Tetragonal LaAgVO4 from first principles

The starting structure is that of LiLaTiO4 (P4/nmm), with Ti replaced by V, and Li replaced by Ag.

Method
VASP relaxed the atoms and the lattice in PBE+U, with PBE PAW potentials (O, V_pv, Ag, La), a 520 eV cutoff, Gaussian smearing of 0.05 eV, U = 3.25 eV on V d and 4×4×2 k-points along the computed cell's own vectors. r2SCAN was run once at that geometry, with no U, from the same starting spins. The spins are collinear and spin–orbit coupling is left out, so no moment has an orbital part. An atom's moment is the part within a sphere round it, so the atoms' moments needn't add up to the cell's. In a test, such moments on V to Ni lay typically 0.2 to 0.4 μB from measured ordered moments. In a test, a search of spin orders like the one below ended with antiparallel spins for three in four known antiferromagnets, and with parallel ones for seven in eight ferromagnets.

Computing times, on virtual CPUs of a shared Intel Xeon server
Method | k-points | Work | Runs | Total CPU time
PBE+U (VASP) | 4×4×2 | 1 cell of 28 atoms, relaxed | 10 | 7.8 h
r2SCAN (VASP) | 4×4×2 | 1 cell of 28 atoms, fixed geometry | 1 | 1.9 h
A total includes any relaxation, mostly from another method's geometry, and further runs for band edges, spin states, other properties or references, whose cells and meshes can differ.

The PBE+U formation energy is against the pure elements, each relaxed by the same method but with no U on V. It includes the fitted corrections of Wang et al. (2021) that the Materials Project uses: −0.687 eV for each O and −1.700 eV for each V. In a test on known compounds, such values lay typically 0.05 eV per atom from measured enthalpies, and over 0.18 in one case of ten. It doesn't show whether the crystal is stable against other compounds.

Results
Net spin moment of the 28-atom cell: PBE+U gives 0.00 μB, r2SCAN gives 0.00 μB
Formation energy: PBE+U gives −2.481 eV/atom
Volume: PBE+U gives 14.08 Å³ per atom

In PBE+U the state given has antiparallel spins that cancel, and a gap at the computed k-points. Its spins started with sizes of 3 μB on V. The cell was doubled to hold this order. The crystal was first relaxed from a start with parallel spins, and two other patterns of signs were then tried at that geometry. The lower lay 43 meV per atom of V below the first state, so it was relaxed in its turn and is the one given. The first had parallel spins, with a net moment of 3.90 μB for this cell. An order that wasn't tried may lie lower. The relaxation kept the symmetry of the atoms and their starting spins. Any distortions of under 0.02 Å were then averaged out.

Structure
The crystal is tetragonal (P4/nmm). Its 28-atom cell in extended XYZ format, in Å:
28
Lattice="-3.972 -3.972 0 -3.972 3.972 0 0 0 -12.4962" pbc="T T T"
O -3.972 -1.986 -0.985
O -5.958 0 -11.512
O -3.972 -1.986 -4.92
O -5.958 0 -7.577
O 0 0 -2.854
O -1.986 -1.986 -2.854
O -1.986 -1.986 -9.642
O 0 0 -9.642
O -3.972 1.986 -0.985
O -1.986 0 -11.512
O -3.972 1.986 -4.92
O -1.986 0 -7.577
O -3.972 0 -2.854
O -1.986 1.986 -2.854
O -1.986 1.986 -9.642
O -3.972 0 -9.642
V -3.972 -1.986 -3.126
V -5.958 0 -9.371
V -3.972 1.986 -3.126
V -1.986 0 -9.371
Ag -1.986 -1.986 -6.248
Ag 0 0 -6.248
Ag -1.986 1.986 -6.248
Ag -3.972 0 -6.248
La -3.972 -1.986 -11.075
La -5.958 0 -1.421
La -3.972 1.986 -11.075
La -1.986 0 -1.421

Spin moments in μB, in the same order of atoms:
PBE+U: −0.01 −0.01 −0.05 −0.05 0.00 0.00 0.00 0.00 0.01 0.01 0.05 0.05 0.00 0.00 0.00 0.00 1.00 1.00 −1.00 −1.00 0.00 0.00 0.00 0.00 0.00 0.00 0.00 0.00
r2SCAN: −0.02 −0.02 −0.06 −0.06 0.00 0.00 0.00 0.00 0.02 0.02 0.06 0.06 0.00 0.00 0.00 0.00 0.92 0.92 −0.92 −0.92 0.00 0.00 0.00 0.00 0.00 0.00 0.00 0.00